Relaxed structures: Pb5Se5S

In Pb5Se5S, every S atom was replaced by O or Te. Each began in the structure of Pb5Se5S, and the atoms and the lattice relaxed within its symmetry.

Pb5Se5O (C2/m), unstable to distortion according to a learned potential, relaxed in PBEsol (GPAW):
{"group": "C2/m", "cell": {"a": 13.484, "b": 5.757, "c": 8.081, "beta": 110.36}, "sites": [["O", "2b", 0, 0.5, 0], ["Pb", "2a", 0, 0, 0], ["Pb", "4i", 0.1303, 0.5, 0.2807], ["Pb", "4i", 0.1784, 0.5, 0.8248], ["Se", "2d", 0, 0.5, 0.5], ["Se", "4i", 0.1603, 0, 0.8173], ["Se", "4i", 0.1756, 0, 0.3503]]}

Pb5Se5Te (C2/m), relaxed in PBEsol (GPAW):
{"group": "C2/m", "cell": {"a": 13.235, "b": 6.057, "c": 8.669, "beta": 108.36}, "sites": [["Pb", "2a", 0, 0, 0], ["Pb", "4i", 0.1697, 0.5, 0.3515], ["Pb", "4i", 0.1724, 0.5, 0.8172], ["Se", "2d", 0, 0.5, 0.5], ["Se", "4i", 0.1601, 0, 0.3288], ["Se", "4i", 0.1748, 0, 0.8504], ["Te", "2b", 0, 0.5, 0]]}
